In4GaAsSb4 (I-4m2)

The starting structure is that of InSb (F-43m), with 1/5 of the Sb replaced by As and 1/5 of the In replaced by Ga in one ordered arrangement.

Method
The geometry is from r2SCAN (VASP, 450 eV cutoff) under symmetry constraints. Single-point runs followed with the hybrid HSE06 (VASP). Values from PBEsol (VASP) and the machine-learned potential SevenNet-l3i5 follow a separate relaxation.

Computing times, on virtual CPUs of a shared Intel Xeon server
Method | k-points | One run
r2SCAN (VASP) | 6×6×6 | 4.5 min on 2 CPUs
PBEsol (VASP) | 6×6×6 | 4.1 min on 1 CPU
HSE06 (VASP) | 3×3×3 | 3.3 min on 12 CPUs
SevenNet-l3i5 | n/a | under 1 s on 1 CPU
One run is the wall time to compute the 10-atom cell from scratch, at fixed geometry with those k-points, plus any analysis of its bands, orbitals and charges, which differs between methods.

Spin-orbit coupling is left out of the properties listed below, though the crystal holds Sb. The hardness isn't simulated, but is estimated as 0.151 times the shear modulus, by Teter's empirical rule. In tests on known covalent crystals, that was typically within 20% of the measured hardness, and at times 50% off. It leaves out the hardening of real samples by alloying, dopants and other defects.

Structure
The crystal is tetragonal, I-4m2 (No. 119), with a = 4.518 Å, c = 31.907 Å. Its sites are Ga 2b (0, 0, 1/2); As 2d (1/2, 0, 1/4); In 4e (0, 0, 0.2958), 4e (0, 0, 0.0991); Sb 4f (0, 1/2, 0.1516), 4f (1/2, 0, 0.0461). Ga has 4 Sb at 2.70 Å.

Properties
Property | r2SCAN | HSE06 | PBEsol | SevenNet-l3i5
Band gap (eV) | 0.00 | 0.21 | 0.00 | n/a
Formation energy (eV/atom) | −0.250 | n/a | −0.089 | −0.139
Volume per atom (Å³) | 32.56 | n/a | 32.09 | 33.73
Bulk modulus (GPa) | n/a | n/a | 46 | 37
Vickers hardness estimate (GPa) | n/a | n/a | 3.4 | 2.2
Shear modulus (GPa) | n/a | n/a | 23 | 15

It has no band gap in r2SCAN.

Stability
At 0 K, PBEsol finds no imaginary vibration at the zone centre.